Relaxed structures: In3Al3P4Sb2

One point defect at a time was put into In3Al3P4Sb2: P vacancy (site 2 of 4); In-on-Sb antisite (next to 1 Al and 3 In); O interstitial. The perfect cell has 24 atoms. Its lattice was held, and the atoms relaxed.

In3Al3P4Sb2 (P1), relaxed in r2SCAN:
24
Lattice="0.0079 -4.1581 6.8504 -0.0079 -4.1581 -6.8504 10.8473 2.0791 0.0126" pbc="T T T"
P 2.337 -4.158 -5.911
Al 2.59 -4.157 -3.521
In 9.72 -4.16 -3.496
Al 5.763 -2.078 -3.548
P 4.808 -4.157 -2.72
Sb 8.195 -2.081 -2.593
Sb 1.419 -6.236 -2.44
Sb 1.419 -2.078 -2.44
In 4.758 -4.157 -0.083
In 4.758 0.001 -0.083
Al 1.264 -6.238 0.22
In 8.452 -6.238 0.165
Al 1.264 -2.079 0.22
In 8.452 -2.08 0.165
P 9.804 -4.159 0.826
P 9.804 -0.001 0.826
P 5.949 -6.236 0.912
P 2.344 -4.158 0.939
P 5.949 -2.078 0.912
Al 2.598 -4.157 3.329
Al 5.771 -2.078 3.302
In 9.727 -4.16 3.354
P 4.816 -4.157 4.13
Sb 8.203 -2.081 4.258

In3Al3P4Sb2 (P1), relaxed in PBEsol:
24
Lattice="0.0081 -4.1473 6.8182 -0.0081 -4.1473 -6.8182 10.7927 2.0737 0.0128" pbc="T T T"
P 2.328 -4.148 -5.89
Al 2.581 -4.146 -3.508
In 9.674 -4.149 -3.478
Al 5.728 -2.072 -3.533
P 4.791 -4.146 -2.7
Sb 8.154 -2.076 -2.579
Sb 1.416 -6.219 -2.426
Sb 1.416 -2.072 -2.426
In 4.734 -4.146 -0.086
In 4.734 0.001 -0.086
Al 1.258 -6.222 0.226
In 8.405 -6.222 0.17
Al 1.258 -2.074 0.226
In 8.405 -2.075 0.17
P 9.746 -4.149 0.821
P 9.746 -0.001 0.821
P 5.915 -6.22 0.9
P 2.336 -4.148 0.928
P 5.915 -2.073 0.9
Al 2.589 -4.146 3.311
In 9.682 -4.149 3.34
Al 5.736 -2.072 3.285
P 4.8 -4.146 4.118
Sb 8.162 -2.076 4.239

A neutral P vacancy (site 2 of 4) in In3Al3P4Sb2 (P1), 24-atom cell, relaxed in r2SCAN:
23
Lattice="0.0079 -4.1581 6.8504 -0.0079 -4.1581 -6.8504 10.8473 2.0791 0.0126" pbc="T T T"
P 2.427 -4.163 -5.881
Al 3.294 -4.151 -3.563
Al 5.43 -2.225 -3.593
In 9.752 -4.106 -3.495
Sb 7.965 -2.152 -2.646
Sb 1.517 -6.057 -2.451
Sb 1.472 -2.244 -2.483
In 4.717 0 -0.249
In 8.505 -6.225 0.067
In 8.519 -2.093 0.089
Al 1.308 -6.268 0.218
Al 1.306 -2.047 0.186
In 4.774 -4.153 0.583
P 9.836 -4.172 0.837
P 9.837 0.013 0.794
P 5.994 -6.331 0.882
P 6.003 -1.981 0.885
P 2.264 -4.152 1.017
Al 5.49 -1.937 3.266
Al 2.457 -4.151 3.424
In 9.652 -4.227 3.387
P 4.749 -4.154 3.998
Sb 8.079 -2.032 4.166

A neutral P vacancy (site 2 of 4) in In3Al3P4Sb2 (P1), 24-atom cell, relaxed in PBEsol:
23
Lattice="0.0081 -4.1473 6.8182 -0.0081 -4.1473 -6.8182 10.7927 2.0737 0.0128" pbc="T T T"
P 2.424 -4.153 -5.851
Al 5.37 -2.24 -3.571
Al 3.291 -4.144 -3.546
In 9.704 -4.099 -3.484
Sb 7.907 -2.155 -2.638
Sb 1.466 -2.254 -2.483
Sb 1.51 -6.023 -2.441
In 4.7 0.002 -0.258
In 8.466 -6.208 0.065
In 8.479 -2.088 0.087
Al 1.309 -6.253 0.223
Al 1.311 -2.042 0.181
In 4.764 -4.141 0.606
P 9.784 -4.161 0.836
P 9.789 0.012 0.783
P 5.974 -6.323 0.881
P 5.982 -1.964 0.882
P 2.258 -4.14 1.012
Al 5.428 -1.903 3.256
In 9.597 -4.219 3.376
Al 2.443 -4.137 3.414
P 4.739 -4.139 3.972
Sb 8.02 -2.025 4.141

A neutral In-on-Sb antisite (next to 1 Al and 3 In) in In3Al3P4Sb2 (P1), 24-atom cell, relaxed in r2SCAN:
24
Lattice="0.0079 -4.1581 6.8504 -0.0079 -4.1581 -6.8504 10.8473 2.0791 0.0126" pbc="T T T"
P 2.344 -4.161 -5.902
Al 5.702 -2.078 -3.64
Al 2.612 -4.162 -3.521
In 9.769 -4.036 -3.51
P 4.825 -4.149 -2.709
In 8.03 -2.057 -2.516
Sb 1.455 -6.241 -2.42
Sb 1.463 -2.076 -2.42
In 4.754 -4.129 -0.081
In 4.756 -0.035 -0.08
In 8.441 -2.082 0.143
Al 1.269 -6.248 0.236
In 8.457 -6.242 0.168
Al 1.263 -2.073 0.239
P 5.927 -6.239 0.842
P 9.815 -4.162 0.823
P 9.813 -0.003 0.834
P 2.338 -4.161 0.933
P 5.93 -2.083 0.967
In 9.796 -4.258 3.329
Al 2.603 -4.156 3.305
Al 5.745 -2.081 3.328
P 4.817 -4.17 4.14
Sb 8.24 -2.083 4.236

A neutral In-on-Sb antisite (next to 1 Al and 3 In) in In3Al3P4Sb2 (P1), 24-atom cell, relaxed in PBEsol:
24
Lattice="0.0081 -4.1473 6.8182 -0.0081 -4.1473 -6.8182 10.7927 2.0737 0.0128" pbc="T T T"
P 2.338 -4.151 -5.88
Al 5.659 -2.071 -3.639
Al 2.605 -4.15 -3.505
In 9.712 -4.008 -3.484
P 4.816 -4.132 -2.687
In 7.972 -2.047 -2.494
Sb 1.451 -6.225 -2.406
Sb 1.46 -2.069 -2.405
In 4.731 -4.114 -0.084
In 4.734 -0.04 -0.082
Al 1.263 -6.234 0.242
In 8.415 -6.227 0.158
Al 1.256 -2.068 0.246
In 8.398 -2.078 0.157
P 5.898 -6.224 0.819
P 9.757 -4.154 0.82
P 9.754 -0.003 0.831
P 2.332 -4.151 0.919
P 5.901 -2.079 0.959
In 9.742 -4.261 3.322
Al 2.594 -4.144 3.284
Al 5.709 -2.076 3.318
P 4.804 -4.164 4.129
Sb 8.206 -2.076 4.205

A neutral O interstitial in In3Al3P4Sb2 (P1), 24-atom cell, relaxed in r2SCAN:
25
Lattice="0.0079 -4.1581 6.8504 -0.0079 -4.1581 -6.8504 10.8473 2.0791 0.0126" pbc="T T T"
P 2.282 -3.992 -6.089
In 9.547 -4.17 -3.664
Al 2.603 -4.077 -3.748
Al 5.739 -2.061 -3.523
Sb 1.345 -6.214 -2.963
P 4.728 -4.125 -2.712
Sb 8.161 -2.106 -2.569
Sb 1.383 -2.176 -2.402
O 1.316 -5.433 -1.195
In 4.626 -4.089 -0.05
In 4.75 0.082 -0.072
In 8.371 -6.123 0.187
In 8.377 -2.071 0.183
Al 1.22 -1.997 0.248
Al 1.178 -5.993 0.397
P 9.706 0.066 0.684
P 5.88 -6.148 0.938
P 9.717 -4.097 0.949
P 5.878 -2.022 0.922
P 2.316 -3.987 1.16
Al 5.709 -2.031 3.303
Al 2.65 -4.252 3.493
In 9.659 -4.134 3.466
P 4.862 -4.131 4.184
Sb 8.122 -2.042 4.286

A neutral O interstitial in In3Al3P4Sb2 (P1), 24-atom cell, relaxed in PBEsol:
25
Lattice="0.0081 -4.1473 6.8182 -0.0081 -4.1473 -6.8182 10.7927 2.0737 0.0128" pbc="T T T"
P 2.266 -3.956 -6.096
Al 2.6 -4.075 -3.761
In 9.516 -4.207 -3.668
Al 5.716 -2.066 -3.507
Sb 1.361 -6.222 -2.958
P 4.705 -4.113 -2.689
Sb 8.138 -2.147 -2.562
Sb 1.377 -2.219 -2.367
O 1.311 -5.352 -1.21
In 4.732 0.091 -0.075
In 4.583 -4.064 -0.048
In 8.315 -6.078 0.197
In 8.324 -2.054 0.185
Al 1.209 -1.974 0.279
Al 1.167 -5.945 0.384
P 9.637 0.086 0.656
P 5.836 -6.116 0.927
P 5.838 -2.009 0.909
P 9.66 -4.067 0.955
P 2.298 -3.96 1.184
Al 5.669 -2.022 3.284
Al 2.652 -4.288 3.512
In 9.615 -4.148 3.465
P 4.87 -4.127 4.171
Sb 8.076 -2.061 4.271
